Relaxed structures from a DFT study of As on O's site in MgO (Fm-3m)

They can include metastable forms and reference structures, such as a clean host or a free molecule. Learned potentials proposed many of the starting structures, and made any amorphous part.

A periodic cell (AsMg39O38, charge +4, net moment 1 μB), relaxed in HSE06:
78
Lattice="-6.306 4.204 6.306 -6.306 -6.306 4.204 6.306 4.204 6.306" pbc="T T T"
O -2.103 -2.156 2.144
O 0.055 -0.124 2.138
Mg -2.293 -0.212 2.263
Mg -4.178 -4.218 4.027
Mg -2.065 -2.153 4.239
Mg 0.021 -0.061 4.207
Mg -4.225 0.032 4.224
O -2.08 0.008 4.224
O -4.199 2.121 4.222
Mg -2.152 2.127 4.195
O 0.127 2.219 4.16
O -4.194 -2.157 4.294
Mg 2.327 2.108 4.487
Mg -7.106 -5.006 5.509
O -2.054 -2.127 6.315
Mg -3.98 -1.831 6.3
Mg -6.293 0.072 6.305
O -4.182 0.064 6.304
Mg -2.022 0.074 6.285
O 0.04 0.054 6.263
O -6.272 2.082 6.3
Mg -4.143 2.092 6.301
O -2.045 2.139 6.279
O 0.024 4.215 6.343
O -6.181 -2.154 6.419
Mg 0.033 2.136 6.39
O 2.164 2.141 6.386
Mg 2.118 4.241 6.371
As -5.548 -3.772 6.743
O -2.098 0.003 8.342
Mg 0.014 -0.006 8.34
O -8.369 -2.095 8.405
O -4.165 -2.123 8.399
Mg -2.031 -2.079 8.399
Mg -8.396 -0.008 8.393
O -6.297 0.014 8.407
Mg -4.218 0.035 8.384
Mg -6.289 2.058 8.433
O -4.162 2.071 8.418
Mg -2.068 2.128 8.377
O 0.009 2.105 8.412
Mg 2.086 2.064 8.424
Mg -4.178 4.033 8.418
Mg 0.021 4.195 8.427
O -2.127 4.255 8.428
O 2.077 4.171 8.453
Mg -6.329 -1.949 8.577
Mg -2.29 0.137 10.288
O 0.051 0.01 10.376
Mg 0.017 2.093 10.448
Mg -8.398 -2.084 10.531
Mg -6.283 0.023 10.538
O -4.227 -0.003 10.483
O -6.286 2.092 10.526
Mg -4.212 2.116 10.524
O -2.077 2.107 10.514
Mg -2.065 4.193 10.518
O 0.017 4.167 10.54
O -4.187 4.3 10.474
O -2.047 6.334 10.522
Mg 0.045 6.27 10.485
O -10.484 -2.067 10.553
O -1.974 -1.994 10.626
O -8.435 -0.01 10.571
Mg 0.163 8.223 12.4
Mg -8.216 -0.002 12.63
O -6.252 -0.014 12.619
Mg -4.221 0.006 12.616
O -2.214 0.028 12.644
Mg -6.257 2.114 12.604
O -4.192 2.124 12.585
Mg -2.148 2.097 12.611
Mg -4.174 4.197 12.622
O -2.057 4.188 12.604
Mg -2.021 6.295 12.686
O -6.267 2.092 14.66
Mg -4.16 2.099 14.654
O -4.181 4.192 14.67

A periodic cell (AsMg39O38, charge +3), relaxed in HSE06:
78
Lattice="-6.306 4.204 6.306 -6.306 -6.306 4.204 6.306 4.204 6.306" pbc="T T T"
O -2.117 -2.17 2.142
O 0.007 -0.198 2.117
Mg -2.266 -0.208 2.234
Mg -4.207 -4.216 4.03
Mg -2.078 -2.15 4.241
Mg -4.216 0.021 4.222
O -2.079 0.009 4.215
Mg 0.022 -0.05 4.192
O -4.197 2.118 4.22
Mg -2.127 2.127 4.18
O 0.165 2.226 4.201
O -4.198 -2.156 4.285
Mg 2.308 2.159 4.462
Mg -7.046 -4.96 5.557
O -2.054 -2.11 6.321
Mg -6.281 0.044 6.304
O -4.169 0.063 6.303
Mg -2.031 0.071 6.28
O 0.037 0.05 6.259
O -6.273 2.064 6.289
Mg -4.148 2.09 6.298
O -2.047 2.142 6.273
O 0.019 4.226 6.347
O -6.142 -2.108 6.428
Mg -3.998 -1.855 6.352
Mg 0.043 2.143 6.364
O 2.172 2.137 6.382
As -5.499 -3.802 6.709
O -2.094 0.022 8.337
Mg 0.008 -0.003 8.323
O -8.368 -2.098 8.406
Mg -2.035 -2.066 8.415
Mg -8.399 -0.017 8.395
O -6.301 0.012 8.418
Mg -4.207 0.036 8.402
Mg -6.298 2.036 8.432
O -4.162 2.07 8.416
Mg -2.067 2.128 8.377
O 0.011 2.115 8.399
Mg 2.087 2.067 8.419
Mg -4.204 4.036 8.418
Mg 0.017 4.195 8.424
O 2.081 4.17 8.45
O -2.137 4.252 8.426
O -4.122 -2.035 8.496
Mg -6.292 -1.969 8.558
O 0.005 -0.007 10.308
Mg -2.263 0.12 10.303
Mg -8.4 -2.082 10.529
Mg -6.289 0.019 10.542
O -4.224 0.023 10.504
O -6.293 2.086 10.533
Mg -4.209 2.114 10.529
O -2.073 2.108 10.515
Mg 0.019 2.082 10.458
Mg -2.073 4.196 10.517
O 0.017 4.167 10.53
O -4.19 4.287 10.473
O -2.048 6.335 10.533
Mg 0.04 6.266 10.485
O -10.5 -2.066 10.552
Mg -4.177 -2.049 10.574
O -1.972 -2.002 10.628
O -8.447 -0.01 10.571
Mg 0.128 8.223 12.412
Mg -8.257 0.008 12.64
O -6.269 -0.015 12.622
Mg -4.224 0.007 12.617
O -2.238 0.016 12.629
Mg -6.265 2.113 12.602
O -4.191 2.127 12.591
Mg -2.123 2.084 12.614
Mg -4.173 4.202 12.61
O -2.056 4.18 12.604
Mg -2.028 6.286 12.678
O -6.269 2.08 14.657
Mg -4.166 2.096 14.656
O -4.183 4.188 14.665

A periodic cell (AsMg39O38, charge +2, net moment 3 μB), relaxed in HSE06:
78
Lattice="-6.306 4.204 6.306 -6.306 -6.306 4.204 6.306 4.204 6.306" pbc="T T T"
O -2.102 -2.114 2.115
Mg -2.135 -0.032 2.109
O 0.003 0.008 2.105
Mg -4.202 -4.211 3.903
O -4.203 -2.111 4.209
Mg -2.096 -2.103 4.208
Mg -4.203 0.041 4.171
O -2.106 0.009 4.203
Mg -0.004 0.005 4.197
O -4.203 2.116 4.211
Mg -2.136 2.113 4.236
O 0.003 2.109 4.197
Mg 2.103 2.114 4.502
Mg -6.612 -4.202 6.305
As -4.203 -4.202 6.305
O -6.303 -2.105 6.3
O -2.103 -2.105 6.3
Mg -4.203 -1.8 6.293
Mg -6.333 0.038 6.293
Mg -2.072 0.039 6.293
O 0.002 0.017 6.29
O -4.203 0.084 6.292
O -6.305 2.119 6.319
Mg -4.203 2.098 6.286
O -2.101 2.12 6.319
Mg -0.027 2.116 6.341
O 0.006 4.205 6.31
O 4.2 4.206 6.31
O 2.103 2.116 6.386
O -8.412 -2.099 8.401
Mg -6.31 -2.105 8.403
O -4.203 -2.107 8.393
Mg -2.095 -2.104 8.403
Mg -8.378 -0.009 8.37
O -6.304 -0.013 8.392
Mg -4.203 0.009 8.425
O -2.101 -0.013 8.392
Mg -0.027 -0.009 8.371
O -4.203 2.022 8.419
Mg -6.334 2.068 8.418
Mg -2.072 2.068 8.418
O 0.002 2.09 8.422
Mg 2.103 2.123 8.399
Mg -4.203 3.907 8.418
O -2.103 4.212 8.411
Mg 0.036 4.173 8.415
O 2.103 4.198 8.417
O -10.509 -2.092 10.522
Mg -8.401 -2.094 10.512
Mg -4.203 -2.069 10.546
Mg -0.004 -2.095 10.512
O -8.409 -0.002 10.514
Mg -6.27 -0.006 10.475
O -4.203 -0.009 10.5
Mg -2.135 -0.006 10.475
O 0.004 -0.002 10.515
O -6.3 2.098 10.508
Mg -4.203 2.066 10.54
O -2.105 2.098 10.508
Mg -0.004 2.102 10.514
O -4.203 4.218 10.502
Mg -2.096 4.209 10.503
O 0.006 4.213 10.509
O -2.103 6.313 10.502
Mg 0.036 6.317 10.542
Mg -8.1 0.002 12.61
O -6.214 0.002 12.61
Mg -4.203 0.002 12.61
O -2.192 0.002 12.611
Mg -6.27 2.138 12.602
O -4.203 2.113 12.6
Mg -2.136 2.138 12.602
Mg -4.203 4.188 12.618
O -2.102 4.221 12.595
Mg -2.072 6.319 12.646
O -4.203 4.195 14.631
O -6.3 2.105 14.707
Mg -4.203 2.074 14.675

A periodic cell (AsMg39O38, charge +1, net moment 2 μB), relaxed in HSE06:
78
Lattice="-6.306 4.204 6.306 -6.306 -6.306 4.204 6.306 4.204 6.306" pbc="T T T"
O -2.116 -2.128 2.115
O -0.059 -0.056 2.096
Mg -2.136 -0.042 2.108
Mg -4.245 -4.254 3.938
O -4.204 -2.109 4.207
Mg -2.103 -2.108 4.218
Mg -4.204 0.021 4.177
O -2.108 0.01 4.202
Mg 0.003 0.011 4.187
O -4.2 2.096 4.195
Mg -2.123 2.111 4.224
O 0.002 2.11 4.197
Mg 2.145 2.157 4.467
Mg -6.575 -4.246 6.263
As -4.202 -4.2 6.306
O -6.305 -2.104 6.301
O -2.04 -2.042 6.309
Mg -4.157 -1.838 6.341
Mg -6.327 0.02 6.295
Mg -2.062 0.04 6.293
O 0.017 0.031 6.29
O -4.201 0.067 6.296
O -6.297 2.099 6.323
Mg -4.2 2.086 6.277
O -2.095 2.116 6.312
Mg -0.016 2.119 6.328
O -4.21 4.15 6.251
O 0.002 4.208 6.314
O 4.196 4.206 6.315
Mg 6.294 4.198 6.298
O 2.108 2.119 6.373
O -8.408 -2.102 8.397
Mg -6.301 -2.108 8.4
Mg -2.088 -2.091 8.413
Mg -8.39 -0.013 8.383
O -6.31 -0.009 8.398
Mg -4.206 0.02 8.434
O -2.109 0.007 8.388
Mg -0.034 -0.002 8.371
O -4.205 2.039 8.415
Mg -6.344 2.067 8.418
Mg -2.079 2.087 8.416
O 0.003 2.099 8.414
Mg 2.1 2.112 8.403
Mg -4.249 3.943 8.369
O -2.101 4.211 8.41
Mg 0.023 4.181 8.414
O 2.1 4.197 8.414
O -4.196 -2.044 8.46
Mg -8.411 -2.092 10.515
Mg -4.203 -2.059 10.545
O -8.407 -0.003 10.514
Mg -6.282 -0.004 10.487
O -4.205 0.011 10.517
Mg -2.135 0.001 10.47
O -0.054 -0.009 10.457
O -6.298 2.097 10.509
Mg -4.202 2.086 10.534
O -2.107 2.106 10.509
Mg 0.003 2.093 10.517
O -4.202 4.216 10.504
Mg -2.102 4.218 10.499
O 0.007 4.205 10.508
Mg 0.035 6.31 10.547
O -2.046 6.32 10.561
O -6.23 0.004 12.615
Mg -4.203 0.002 12.611
O -2.176 0.001 12.607
Mg -6.269 2.149 12.603
O -4.2 2.114 12.603
Mg -2.123 2.13 12.603
Mg -4.2 4.198 12.613
O -2.102 4.212 12.603
Mg -2.066 6.313 12.646
Mg -8.137 0.047 12.652
O -4.208 4.192 14.643
O -6.296 2.105 14.702
Mg -4.203 2.064 14.677

A periodic cell (AsMg39O38, net moment 1 μB), relaxed in HSE06:
78
Lattice="-6.306 4.204 6.306 -6.306 -6.306 4.204 6.306 4.204 6.306" pbc="T T T"
O -2.118 -2.125 2.095
O -0.08 -0.079 2.101
Mg -2.13 -0.041 2.104
Mg -4.159 -4.252 3.97
Mg -6.306 -6.302 4.205
O -4.198 -2.076 4.169
Mg -2.099 -2.106 4.207
Mg -4.201 0.01 4.173
O -2.11 0.007 4.2
Mg 0.003 0.005 4.195
O -4.206 2.084 4.187
Mg -2.131 2.107 4.237
O -0.08 2.107 4.281
Mg 2.06 2.151 4.435
O -4.203 4.125 6.226
Mg -6.538 -4.241 6.343
As -4.207 -4.204 6.3
O -6.342 -2.065 6.304
O -2.017 -2.022 6.301
Mg -4.162 -1.87 6.338
Mg -6.328 0.017 6.287
Mg -2.062 0.029 6.296
O 0.02 0.022 6.308
O -4.198 0.056 6.293
O -6.302 2.097 6.31
Mg -4.204 2.083 6.279
O -2.113 2.101 6.326
Mg -0.031 2.112 6.337
O 0.01 4.205 6.315
O 4.198 4.207 6.31
O 2.102 2.117 6.362
O -8.413 -2.103 8.392
Mg -6.305 -2.105 8.399
Mg -2.098 -2.104 8.401
Mg -8.373 -0.011 8.371
O -6.291 0.002 8.381
Mg -4.199 0.021 8.429
O -2.101 0.006 8.398
Mg -0.018 -0.009 8.392
O -4.206 2.046 8.414
Mg -6.341 2.074 8.412
Mg -2.077 2.087 8.42
O 0.011 2.087 8.414
Mg 2.102 2.11 8.4
Mg -4.241 3.971 8.37
O -2.06 4.168 8.404
Mg 0.019 4.178 8.413
O 2.101 4.205 8.4
O -4.202 -2.021 8.482
O -8.325 -0.004 10.427
Mg -8.404 -2.098 10.513
Mg -4.202 -2.063 10.536
Mg -6.273 -0.005 10.471
O -4.198 0.016 10.52
Mg -2.114 -0.002 10.484
O -0.03 -0.008 10.477
O -6.293 2.096 10.508
Mg -4.201 2.091 10.534
O -2.105 2.099 10.51
Mg 0.014 2.085 10.527
O -4.205 4.177 10.541
Mg -2.111 4.223 10.486
O 0.01 4.209 10.504
O -2.069 6.316 10.537
Mg 0.016 6.31 10.53
Mg -8.166 0.037 12.567
O -6.238 0.004 12.608
Mg -4.2 0.001 12.608
O -2.162 -0.004 12.61
Mg -6.273 2.142 12.604
O -4.198 2.103 12.614
Mg -2.116 2.129 12.6
Mg -4.2 4.197 12.615
O -2.109 4.219 12.6
Mg -2.08 6.316 12.623
O -6.296 2.101 14.704
Mg -4.202 2.062 14.683
O -4.199 4.189 14.654

A periodic cell (AsMg39O38, charge -1), relaxed in HSE06:
78
Lattice="-6.306 4.204 6.306 -6.306 -6.306 4.204 6.306 4.204 6.306" pbc="T T T"
O -2.117 -2.122 2.096
O -0.086 -0.085 2.103
Mg -2.122 -0.029 2.107
Mg -4.201 -4.206 4.011
O -4.203 -2.014 4.117
Mg -6.296 -6.287 4.218
Mg -2.11 -2.114 4.218
Mg -4.202 0.021 4.169
O -2.11 0.011 4.2
Mg 0.011 0.017 4.186
O -4.203 2.085 4.188
Mg -2.122 2.11 4.233
O -0.085 2.109 4.291
Mg 2.094 2.11 4.398
O -4.202 4.118 6.221
Mg -6.501 -4.198 6.299
As -4.202 -4.203 6.307
O -6.394 -2.014 6.3
O -2.012 -2.013 6.301
Mg -4.202 -1.908 6.297
Mg -6.334 0.025 6.291
O -4.203 0.049 6.291
Mg -2.071 0.024 6.292
O 0.018 0.023 6.311
O -6.288 2.099 6.326
Mg -4.202 2.087 6.29
O -2.117 2.098 6.326
Mg -0.028 2.116 6.329
O 0.011 4.209 6.314
O 4.196 4.21 6.314
O 2.103 2.117 6.355
O -8.415 -2.103 8.398
Mg -6.294 -2.114 8.391
Mg -2.113 -2.118 8.39
Mg -8.379 -0.01 8.383
O -6.289 0.008 8.385
Mg -4.203 0.018 8.419
O -2.118 0.007 8.385
Mg -0.028 -0.011 8.385
Mg -6.333 2.082 8.418
O -4.203 2.057 8.418
Mg -2.073 2.082 8.42
O 0.018 2.083 8.402
Mg 2.104 2.117 8.392
Mg -4.204 4.014 8.405
O -2.012 4.12 8.409
Mg 0.024 4.175 8.413
O 2.104 4.222 8.387
O -4.204 -2.011 8.493
O -8.319 -0.001 10.421
O -0.09 0 10.422
Mg -8.415 -2.086 10.524
Mg -4.203 -2.067 10.527
Mg -6.282 -0.004 10.478
O -4.203 0.022 10.524
Mg -2.124 -0.004 10.476
O -6.295 2.095 10.511
Mg -4.203 2.088 10.54
O -2.112 2.095 10.511
Mg 0.01 2.09 10.522
Mg -2.113 4.224 10.491
O 0.012 4.215 10.505
Mg 0.023 6.315 10.54
O -4.205 4.122 10.598
O -2.01 6.311 10.596
Mg -8.21 0.002 12.61
O -6.249 0.003 12.611
Mg -4.203 0.003 12.611
O -2.156 0.002 12.611
Mg -6.282 2.136 12.604
O -4.203 2.09 12.63
Mg -2.124 2.136 12.603
Mg -4.203 4.193 12.627
O -2.118 4.227 12.615
Mg -2.073 6.321 12.632
O -6.295 2.102 14.704
Mg -4.202 2.072 14.695
O -4.203 4.193 14.665

A periodic cell (AsMg39O38, charge +5), relaxed in DD-RSH-CAM:
78
Lattice="-6.306 4.204 6.306 -6.306 -6.306 4.204 6.306 4.204 6.306" pbc="T T T"
O -2.086 -2.122 2.121
O 0.016 -0.03 2.104
Mg -2.209 -0.101 2.151
Mg -4.186 -4.231 4.019
O 0.165 2.197 4.045
Mg -4.235 0.103 4.14
O -4.185 -2.156 4.209
Mg -2.01 -2.153 4.151
Mg 0.018 -0.089 4.194
O -2.088 0.017 4.214
O -4.226 2.131 4.213
Mg -2.223 2.119 4.202
Mg 2.457 1.78 4.643
Mg -6.797 -4.561 5.93
Mg -3.82 -1.65 5.997
O -2.03 -2.138 6.284
Mg -6.304 0.115 6.291
O -4.201 0.121 6.29
Mg -1.977 0.134 6.288
O 0.038 0.051 6.262
O -6.291 2.122 6.309
Mg -4.19 2.139 6.294
O -2.047 2.15 6.274
O 0.022 4.196 6.323
O -6.188 -2.297 6.379
Mg 0.027 2.128 6.425
O 2.123 2.117 6.418
Mg -2.139 4.215 6.361
Mg 2.103 4.204 6.439
As -5.078 -3.388 7.106
O -4.283 -2.287 8.165
O -2.132 -0.04 8.346
O -8.436 -2.107 8.391
Mg -1.99 -2.118 8.377
Mg -8.435 0.018 8.378
O -6.303 0 8.377
Mg -0.002 -0.019 8.379
Mg -4.217 0.104 8.366
Mg -6.293 2.089 8.412
O -4.181 2.08 8.406
Mg -2.085 2.095 8.405
O -0.007 2.088 8.424
Mg 2.102 2.081 8.435
Mg -4.191 4.02 8.416
O -2.131 4.236 8.433
Mg 0.011 4.188 8.43
O 2.082 4.182 8.441
Mg -6.529 -1.906 8.618
O -4.227 -0.055 10.434
Mg -2.224 -0.015 10.37
Mg 0.015 2.064 10.434
O -2.117 -2.099 10.495
O -8.431 -0.014 10.549
Mg -6.273 0.02 10.53
O 0.018 -0.029 10.458
O -2.072 2.049 10.527
O -6.277 2.082 10.495
Mg -4.198 2.071 10.51
Mg -2.014 4.108 10.506
O -4.184 4.18 10.486
O 0.025 4.153 10.545
O -2.05 6.3 10.487
Mg 0.032 6.305 10.506
O -10.512 -2.057 10.569
Mg 0.036 8.344 12.529
Mg -8.191 -0.023 12.605
O -6.251 -0.023 12.609
Mg -4.242 0.004 12.602
O -2.244 -0.018 12.617
Mg -6.267 2.101 12.597
O -4.222 2.091 12.59
Mg -2.22 2.083 12.599
O -2.082 4.184 12.594
Mg -4.215 4.113 12.687
Mg -2.003 6.331 12.713
O -6.285 2.101 14.69
Mg -4.22 2.088 14.698
O -4.201 4.186 14.683

A periodic cell (AsMg39O38, charge +4, net moment 1 μB), relaxed in DD-RSH-CAM:
78
Lattice="-6.306 4.204 6.306 -6.306 -6.306 4.204 6.306 4.204 6.306" pbc="T T T"
O -2.105 -2.157 2.145
O 0.048 -0.132 2.143
Mg -2.289 -0.216 2.269
Mg -4.185 -4.218 4.012
Mg -2.068 -2.161 4.242
Mg 0.021 -0.076 4.209
Mg -4.227 0.031 4.225
O -2.081 0.007 4.225
O -4.199 2.12 4.22
Mg -2.161 2.13 4.195
O 0.13 2.241 4.166
O -4.198 -2.159 4.295
Mg 2.333 2.109 4.496
Mg -7.104 -5.02 5.5
O -2.055 -2.13 6.312
Mg -3.975 -1.821 6.3
Mg -6.295 0.08 6.302
O -4.183 0.066 6.303
Mg -2.018 0.081 6.282
O 0.038 0.054 6.264
O -6.274 2.08 6.294
Mg -4.144 2.088 6.299
O -2.047 2.141 6.279
O 0.024 4.219 6.346
O -6.178 -2.148 6.438
Mg 0.031 2.14 6.395
O 2.165 2.143 6.386
Mg 2.12 4.243 6.371
As -5.577 -3.746 6.769
O -2.097 0.006 8.34
Mg 0.012 -0.007 8.342
O -8.375 -2.092 8.406
O -4.157 -2.118 8.403
Mg -2.032 -2.08 8.39
Mg -8.398 -0.007 8.39
O -6.296 0.02 8.41
Mg -4.216 0.036 8.383
Mg -6.291 2.06 8.435
O -4.162 2.067 8.417
Mg -2.07 2.129 8.375
O 0.011 2.108 8.408
Mg 2.089 2.064 8.416
Mg -4.185 4.018 8.42
Mg 0.029 4.194 8.425
O -2.129 4.252 8.427
O 2.084 4.169 8.454
Mg -6.335 -1.934 8.589
Mg -2.286 0.136 10.282
O 0.045 0.008 10.369
Mg 0.018 2.092 10.434
Mg -8.407 -2.08 10.534
Mg -6.276 0.026 10.541
O -4.22 -0.001 10.484
O -6.284 2.087 10.531
Mg -4.211 2.111 10.525
O -2.077 2.103 10.512
Mg -2.063 4.189 10.517
O 0.019 4.166 10.537
O -4.188 4.298 10.477
O -2.048 6.332 10.519
Mg 0.046 6.268 10.48
O -10.493 -2.07 10.55
O -1.969 -1.993 10.629
O -8.437 -0.01 10.574
Mg 0.161 8.214 12.39
Mg -8.196 -0.008 12.627
O -6.243 -0.017 12.618
Mg -4.211 0.003 12.616
O -2.203 0.027 12.645
Mg -6.256 2.113 12.606
O -4.191 2.124 12.585
Mg -2.156 2.098 12.611
Mg -4.177 4.197 12.622
O -2.057 4.188 12.604
Mg -2.019 6.294 12.689
Mg -4.162 2.1 14.65
O -6.267 2.088 14.657
O -4.182 4.194 14.666

A periodic cell (AsMg39O38, charge +3), relaxed in DD-RSH-CAM:
78
Lattice="-6.306 4.204 6.306 -6.306 -6.306 4.204 6.306 4.204 6.306" pbc="T T T"
O -2.118 -2.17 2.141
O 0.004 -0.203 2.121
Mg -2.265 -0.213 2.24
Mg -4.21 -4.214 4.016
Mg -2.083 -2.157 4.244
Mg 0.022 -0.069 4.196
Mg -4.218 0.019 4.222
O -2.078 0.009 4.215
O -4.198 2.117 4.218
Mg -2.138 2.131 4.18
O 0.176 2.25 4.213
O -4.201 -2.155 4.281
Mg 2.31 2.16 4.47
Mg -7.049 -4.972 5.548
O -2.056 -2.113 6.319
Mg -6.282 0.049 6.302
O 0.035 0.05 6.261
O -4.168 0.066 6.301
Mg -2.029 0.075 6.279
O -6.275 2.062 6.283
Mg -4.149 2.087 6.295
O -2.05 2.143 6.274
O 0.02 4.231 6.347
Mg -3.997 -1.846 6.353
Mg 0.04 2.146 6.365
O 2.174 2.137 6.383
O -6.13 -2.098 6.45
As -5.532 -3.782 6.731
O -2.091 0.027 8.338
Mg 0.006 -0.002 8.326
O -8.373 -2.094 8.406
Mg -2.036 -2.064 8.41
Mg -8.4 -0.016 8.392
O -6.3 0.016 8.422
Mg -4.204 0.034 8.401
Mg -6.301 2.036 8.434
O -4.162 2.064 8.415
Mg -2.068 2.129 8.374
O 0.013 2.117 8.392
Mg 2.09 2.067 8.413
Mg -4.208 4.019 8.419
O -2.137 4.249 8.425
Mg 0.024 4.194 8.419
O 2.087 4.168 8.448
O -4.11 -2.027 8.505
Mg -6.293 -1.957 8.568
O 0.002 -0.006 10.305
Mg -2.261 0.122 10.298
Mg 0.021 2.084 10.44
O -10.506 -2.068 10.549
Mg -8.407 -2.079 10.53
Mg -6.284 0.021 10.545
O -4.218 0.025 10.505
O -6.293 2.079 10.537
Mg -4.209 2.109 10.531
O -2.071 2.105 10.515
Mg -2.073 4.191 10.516
O 0.019 4.167 10.527
O -4.192 4.277 10.475
O -2.05 6.333 10.531
Mg 0.039 6.265 10.482
Mg -4.173 -2.047 10.572
O -1.964 -1.998 10.633
O -8.449 -0.01 10.573
Mg 0.129 8.215 12.405
Mg -8.238 0.002 12.639
O -6.261 -0.018 12.621
Mg -4.216 0.005 12.616
O -2.236 0.016 12.629
Mg -6.266 2.111 12.605
O -4.193 2.127 12.592
Mg -2.132 2.085 12.614
Mg -4.176 4.201 12.608
O -2.055 4.18 12.604
Mg -2.028 6.283 12.677
O -6.27 2.078 14.656
Mg -4.168 2.097 14.652
O -4.184 4.19 14.66

A periodic cell (AsMg39O38, charge +2, net moment 3 μB), relaxed in DD-RSH-CAM:
78
Lattice="-6.306 4.204 6.306 -6.306 -6.306 4.204 6.306 4.204 6.306" pbc="T T T"
O -2.101 -2.114 2.114
Mg -2.137 -0.033 2.111
O 0.004 0.009 2.106
Mg -4.203 -4.213 3.889
O -4.203 -2.113 4.21
Mg -2.096 -2.104 4.209
Mg -4.203 0.043 4.17
O -2.107 0.01 4.203
Mg -0.003 0.007 4.196
O -4.203 2.116 4.212
Mg -2.137 2.114 4.238
O 0.004 2.109 4.196
Mg 2.103 2.116 4.516
Mg -6.627 -4.202 6.304
As -4.203 -4.202 6.305
O -6.302 -2.106 6.3
O -2.103 -2.106 6.299
Mg -4.203 -1.786 6.294
Mg -6.336 0.04 6.292
Mg -2.07 0.04 6.292
O 0.001 0.017 6.291
O -4.203 0.089 6.292
O -6.305 2.118 6.319
Mg -4.203 2.096 6.285
O -2.101 2.118 6.319
Mg -0.03 2.117 6.342
O 0.008 4.206 6.312
O 4.199 4.206 6.313
O 2.103 2.117 6.391
O -8.413 -2.099 8.399
Mg -6.309 -2.107 8.402
O -4.203 -2.107 8.393
Mg -2.097 -2.107 8.402
Mg -8.376 -0.01 8.369
O -6.305 -0.011 8.392
Mg -4.203 0.011 8.426
O -2.101 -0.011 8.392
Mg -0.03 -0.01 8.369
O -4.203 2.018 8.419
Mg -6.336 2.067 8.419
Mg -2.07 2.067 8.419
O 0.001 2.09 8.421
Mg 2.103 2.124 8.398
Mg -4.203 3.892 8.417
O -2.103 4.213 8.411
Mg 0.037 4.171 8.416
O 2.103 4.197 8.419
O -10.509 -2.093 10.521
Mg -8.403 -2.093 10.513
Mg -4.203 -2.067 10.549
Mg -0.003 -2.093 10.513
O -8.41 -0.002 10.515
Mg -6.269 -0.008 10.473
O -4.203 -0.01 10.499
Mg -2.136 -0.008 10.473
O 0.004 -0.002 10.515
O -6.298 2.096 10.508
Mg -4.203 2.064 10.541
O -2.107 2.097 10.508
Mg -0.003 2.1 10.515
O -4.203 4.22 10.501
Mg -2.097 4.211 10.502
O 0.008 4.214 10.509
O -2.104 6.313 10.502
Mg 0.037 6.318 10.544
Mg -8.085 0.002 12.611
O -6.209 0.002 12.611
Mg -4.203 0.002 12.61
O -2.196 0.002 12.611
Mg -6.269 2.14 12.6
O -4.203 2.114 12.598
Mg -2.137 2.14 12.601
Mg -4.203 4.187 12.619
O -2.101 4.221 12.597
Mg -2.07 6.321 12.648
O -4.203 4.194 14.626
O -6.298 2.105 14.704
Mg -4.203 2.072 14.672

A periodic cell (AsMg39O38, charge +1, net moment 2 μB), relaxed in DD-RSH-CAM:
78
Lattice="-6.306 4.204 6.306 -6.306 -6.306 4.204 6.306 4.204 6.306" pbc="T T T"
O -2.117 -2.13 2.113
O -0.063 -0.059 2.097
Mg -2.138 -0.047 2.108
Mg -4.246 -4.258 3.927
O -4.203 -2.108 4.201
Mg -2.103 -2.11 4.217
Mg -4.204 0.022 4.172
O -2.108 0.01 4.201
Mg 0.004 0.013 4.188
O -4.201 2.094 4.194
Mg -2.126 2.111 4.227
O -0.001 2.112 4.199
Mg 2.147 2.162 4.477
O -4.211 4.143 6.25
Mg -6.589 -4.247 6.262
As -4.202 -4.201 6.306
O -6.308 -2.102 6.3
O -2.036 -2.038 6.308
Mg -4.155 -1.826 6.339
Mg -6.33 0.022 6.293
Mg -2.058 0.042 6.292
O 0.017 0.032 6.292
O -4.2 0.065 6.294
O -6.297 2.098 6.323
Mg -4.2 2.08 6.274
O -2.096 2.114 6.314
Mg -0.018 2.12 6.33
O 0.004 4.209 6.314
O 4.196 4.207 6.315
Mg 6.293 4.196 6.298
O 2.109 2.121 6.37
O -8.409 -2.102 8.397
Mg -6.301 -2.107 8.398
Mg -2.087 -2.089 8.412
Mg -8.387 -0.013 8.382
O -6.31 -0.008 8.397
Mg -4.205 0.027 8.437
O -2.109 0.009 8.388
Mg -0.038 -0.003 8.371
O -4.205 2.041 8.417
Mg -6.348 2.065 8.419
Mg -2.075 2.085 8.417
O 0.003 2.098 8.413
Mg 2.101 2.115 8.396
Mg -4.25 3.932 8.371
O -2.098 4.208 8.411
Mg 0.026 4.177 8.414
O 2.101 4.198 8.411
O -4.195 -2.037 8.461
Mg -8.41 -2.092 10.517
Mg -4.203 -2.054 10.545
O -8.404 -0.005 10.512
Mg -6.279 -0.004 10.484
O -4.205 0.013 10.517
Mg -2.137 0.001 10.466
O -0.058 -0.011 10.454
O -6.298 2.097 10.51
Mg -4.202 2.085 10.539
O -2.108 2.106 10.509
Mg 0.003 2.093 10.517
O -4.202 4.214 10.51
Mg -2.103 4.218 10.5
O 0.008 4.205 10.507
O -2.041 6.322 10.564
Mg 0.037 6.31 10.551
O -6.23 0.004 12.615
Mg -4.203 0.002 12.611
O -2.177 0.001 12.606
O -4.201 2.113 12.606
Mg -2.126 2.134 12.603
Mg -6.267 2.153 12.603
Mg -4.2 4.196 12.621
O -2.103 4.213 12.604
Mg -2.062 6.313 12.646
Mg -8.123 0.048 12.653
O -4.208 4.19 14.647
O -6.296 2.104 14.703
Mg -4.203 2.059 14.677
